Relaxed structures: Pb2Sn2ZnS5

In Pb2Sn2ZnS5, every Zn atom was replaced by Mg, Cd or Hg. Each began in the structure of Pb2Sn2ZnS5, and the atoms and the lattice relaxed within its symmetry.

Pb2Sn2ZnS5 (R3m), unstable to distortion according to a learned potential, relaxed in r2SCAN (VASP) (doubtful: it relaxed to a cell whose proportions differ from the given one's by over 8%):
{"group": "R3m", "cell": {"a": 3.993, "c": 54.074}, "sites": [["Pb", "3a", 0, 0, 0.0058], ["Pb", "3a", 0, 0, 0.1994], ["S", "3a", 0, 0, 0.101], ["S", "3a", 0, 0, 0.2951], ["S", "3a", 0, 0, 0.4867], ["S", "3a", 0, 0, 0.7006], ["S", "3a", 0, 0, 0.8943], ["Sn", "3a", 0, 0, 0.408], ["Sn", "3a", 0, 0, 0.6019], ["Zn", "3a", 0, 0, 0.8071]]}

Pb2Sn2MgS5 (R3m), relaxed in PBEsol (VASP):
{"group": "R3m", "cell": {"a": 4.024, "c": 49.855}, "sites": [["Mg", "3a", 0, 0, 0.2005], ["Pb", "3a", 0, 0, 0.8035], ["Pb", "3a", 0, 0, 0.9985], ["S", "3a", 0, 0, 0.1013], ["S", "3a", 0, 0, 0.2961], ["S", "3a", 0, 0, 0.5071], ["S", "3a", 0, 0, 0.7012], ["S", "3a", 0, 0, 0.8948], ["Sn", "3a", 0, 0, 0.401], ["Sn", "3a", 0, 0, 0.596]]}

Pb2Sn2CdS5 (R3m), relaxed in PBEsol (VASP):
{"group": "R3m", "cell": {"a": 4.067, "c": 49.575}, "sites": [["Cd", "3a", 0, 0, 0.7993], ["Pb", "3a", 0, 0, 0.0013], ["Pb", "3a", 0, 0, 0.1972], ["S", "3a", 0, 0, 0.1033], ["S", "3a", 0, 0, 0.2989], ["S", "3a", 0, 0, 0.4945], ["S", "3a", 0, 0, 0.7035], ["S", "3a", 0, 0, 0.8992], ["Sn", "3a", 0, 0, 0.4033], ["Sn", "3a", 0, 0, 0.5992]]}

Pb2Sn2HgS5 (R3m), unstable to distortion according to a learned potential, relaxed in r2SCAN (VASP):
{"group": "R3m", "cell": {"a": 4.132, "c": 49.987}, "sites": [["Hg", "3a", 0, 0, 0.2017], ["Pb", "3a", 0, 0, 0.8033], ["Pb", "3a", 0, 0, 0.9991], ["S", "3a", 0, 0, 0.0999], ["S", "3a", 0, 0, 0.2959], ["S", "3a", 0, 0, 0.5039], ["S", "3a", 0, 0, 0.7003], ["S", "3a", 0, 0, 0.8978], ["Sn", "3a", 0, 0, 0.4012], ["Sn", "3a", 0, 0, 0.597]]}

Pb2Sn2CdS5 (R3m), held on the lattice of Pb2Sn2ZnS5, relaxed in PBEsol (VASP):
{"group": "R3m", "cell": {"a": 3.997, "c": 49.368}, "sites": [["Cd", "3a", 0, 0, 0.2007], ["Pb", "3a", 0, 0, 0.8028], ["Pb", "3a", 0, 0, 0.9987], ["S", "3a", 0, 0, 0.1006], ["S", "3a", 0, 0, 0.2964], ["S", "3a", 0, 0, 0.5055], ["S", "3a", 0, 0, 0.7011], ["S", "3a", 0, 0, 0.8967], ["Sn", "3a", 0, 0, 0.4008], ["Sn", "3a", 0, 0, 0.5967]]}
